Relaxed structures: MoNi2Al

In MoNi2Al, one Mo atom in 8 was replaced by Ti or Mn. All runs used one cell of 32 atoms, in which the atoms and the lattice relaxed.

MoNi2Al (P4/mmm), relaxed in PBEsol (VASP):
{"group": "P4/mmm", "cell": {"a": 2.672, "c": 6.825}, "sites": [["Al", "1d", 0.5, 0.5, 0.5], ["Mo", "1c", 0.5, 0.5, 0], ["Ni", "2g", 0, 0, 0.2693]]}

Ti substituting for Mo in MoNi2Al (P4/mmm), 1 in 8, relaxed in r2SCAN (VASP):
{"group": "I4/mmm", "cell": {"a": 7.634, "c": 13.503}, "sites": [["Al", "4d", 0, 0.5, 0.25], ["Al", "4e", 0, 0, 0.2482], ["Al", "8f", 0.25, 0.25, 0.25], ["Mo", "2b", 0, 0, 0.5], ["Mo", "4c", 0, 0.5, 0], ["Mo", "8h", 0.2445, 0.2445, 0.5], ["Ni", "16n", 0, 0.25, 0.3621], ["Ni", "16n", 0, 0.2511, 0.1352], ["Ti", "2a", 0, 0, 0]]}

Ti substituting for Mo in MoNi2Al (P4/mmm), 1 in 8, relaxed in PBEsol (VASP):
{"group": "I4/mmm", "cell": {"a": 7.605, "c": 13.492}, "sites": [["Al", "4d", 0, 0.5, 0.25], ["Al", "4e", 0, 0, 0.2482], ["Al", "8f", 0.25, 0.25, 0.25], ["Mo", "2b", 0, 0, 0.5], ["Mo", "4c", 0, 0.5, 0], ["Mo", "8h", 0.2449, 0.2449, 0.5], ["Ni", "16n", 0, 0.2499, 0.3637], ["Ni", "16n", 0, 0.251, 0.1339], ["Ti", "2a", 0, 0, 0]]}

Mn substituting for Mo in MoNi2Al (P4/mmm), 1 in 8, spin-polarized, relaxed in r2SCAN (VASP):
{"group": "I4/mmm", "cell": {"a": 7.618, "c": 13.519}, "sites": [["Al", "4d", 0, 0.5, 0.25], ["Al", "4e", 0, 0, 0.2496], ["Al", "8f", 0.25, 0.25, 0.25], ["Mn", "2a", 0, 0, 0], ["Mo", "2b", 0, 0, 0.5], ["Mo", "4c", 0, 0.5, 0], ["Mo", "8h", 0.2449, 0.2449, 0.5], ["Ni", "16n", 0, 0.2502, 0.1347], ["Ni", "16n", 0, 0.2512, 0.3627]]}

Mn substituting for Mo in MoNi2Al (P4/mmm), 1 in 8, spin-polarized, relaxed in PBEsol (VASP):
{"group": "I4/mmm", "cell": {"a": 7.546, "c": 13.598}, "sites": [["Al", "4d", 0, 0.5, 0.25], ["Al", "4e", 0, 0, 0.2512], ["Al", "8f", 0.25, 0.25, 0.25], ["Mn", "2a", 0, 0, 0], ["Mo", "2b", 0, 0, 0.5], ["Mo", "4c", 0, 0.5, 0], ["Mo", "8h", 0.2496, 0.2496, 0.5], ["Ni", "16n", 0, 0.2477, 0.1332], ["Ni", "16n", 0, 0.2516, 0.3655]]}
